Relaxed structures: LiSmPd2P2

A uniaxial stress strained LiSmPd2P2 along [1-100]. Positive strain is tensile. The atoms and the rest of the lattice relaxed, so that the only stress is the imposed one.

LiSmPd2P2 (P-3m1), -2.4% uniaxial strain along [1-100], spin-polarized, relaxed in PBEsol (VASP):
{"group": "C2/m", "cell": {"a": 6.93, "b": 4.144, "c": 6.638, "beta": 91.07}, "sites": [["Li", "2a", 0, 0, 0], ["P", "4i", 0.1707, 0.5, 0.7718], ["Pd", "4i", 0.1644, 0.5, 0.1593], ["Sm", "2c", 0, 0, 0.5]]}

LiSmPd2P2 (P-3m1), -1.2% uniaxial strain along [1-100], spin-polarized, relaxed in PBEsol (VASP):
{"group": "C2/m", "cell": {"a": 7.015, "b": 4.123, "c": 6.613, "beta": 90.57}, "sites": [["Li", "2a", 0, 0, 0], ["P", "4i", 0.1688, 0.5, 0.772], ["Pd", "4i", 0.1653, 0.5, 0.1592], ["Sm", "2c", 0, 0, 0.5]]}

LiSmPd2P2 (P-3m1), +1.2% uniaxial strain along [1-100], spin-polarized, relaxed in PBEsol (VASP):
{"group": "C2/m", "cell": {"a": 7.186, "b": 4.074, "c": 6.578, "beta": 90.66}, "sites": [["Li", "2a", 0, 0, 0], ["P", "4i", 0.1642, 0.5, 0.2275], ["Pd", "4i", 0.1685, 0.5, 0.8404], ["Sm", "2c", 0, 0, 0.5]]}

LiSmPd2P2 (P-3m1), +2.4% uniaxial strain along [1-100], spin-polarized, relaxed in PBEsol (VASP):
{"group": "C2/m", "cell": {"a": 7.272, "b": 4.046, "c": 6.567, "beta": 91.39}, "sites": [["Li", "2a", 0, 0, 0], ["P", "4i", 0.1614, 0.5, 0.2271], ["Pd", "4i", 0.1707, 0.5, 0.8401], ["Sm", "2c", 0, 0, 0.5]]}

LiSmPd2P2 (P-3m1), +2.4% uniaxial strain along [1-100], other dimensions held, spin-polarized, relaxed in PBEsol (VASP):
{"group": "C2/m", "cell": {"a": 7.271, "b": 4.1, "c": 6.593, "beta": 90.0}, "sites": [["Li", "2a", 0, 0, 0], ["P", "4i", 0.1641, 0.5, 0.2256], ["Pd", "4i", 0.1677, 0.5, 0.84], ["Sm", "2c", 0, 0, 0.5]]}
